Relaxed structures: Au

Films of Au with (0001) faces were cut to different thicknesses. Each has the bulk's composition, and bare surfaces. The in-plane lattice was held at the bulk's, and all atoms relaxed.

The (0001) surface of Au (P63/mmc), 7.3 Å film, relaxed in PBE (VASP):
3
Lattice="2.9215 0 0 -1.4608 2.5301 0 0 0 17.8728" pbc="T T F"
Au 1.461 0.843 6.469
Au 0 1.687 8.936
Au 1.461 0.843 11.404

The (0001) surface of Au (P63/mmc), 12.2 Å film, relaxed in PBE (VASP):
5
Lattice="2.9215 0 0 -1.4608 2.5301 0 0 0 22.7456" pbc="T T F"
Au 1.461 0.843 6.471
Au 0 1.687 8.944
Au 1.461 0.843 11.373
Au 0 1.687 13.801
Au 1.461 0.843 16.275

The (0001) surface of Au (P63/mmc), 17.1 Å film, relaxed in PBE (VASP):
7
Lattice="2.9215 0 0 -1.4608 2.5301 0 0 0 27.6183" pbc="T T F"
Au 1.461 0.843 6.49
Au 0 1.687 8.954
Au 1.461 0.843 11.379
Au 0 1.687 13.809
Au 1.461 0.843 16.239
Au 0 1.687 18.664
Au 1.461 0.843 21.129

The (0001) surface of Au (P63/mmc), 21.9 Å film, relaxed in PBE (VASP):
9
Lattice="2.9215 0 0 -1.4608 2.5301 0 0 0 32.4911" pbc="T T F"
Au 1.461 0.843 6.498
Au 0 1.687 8.961
Au 1.461 0.843 11.388
Au 0 1.687 13.812
Au 1.461 0.843 16.246
Au 0 1.687 18.679
Au 1.461 0.843 21.104
Au 0 1.687 23.531
Au 1.461 0.843 25.994
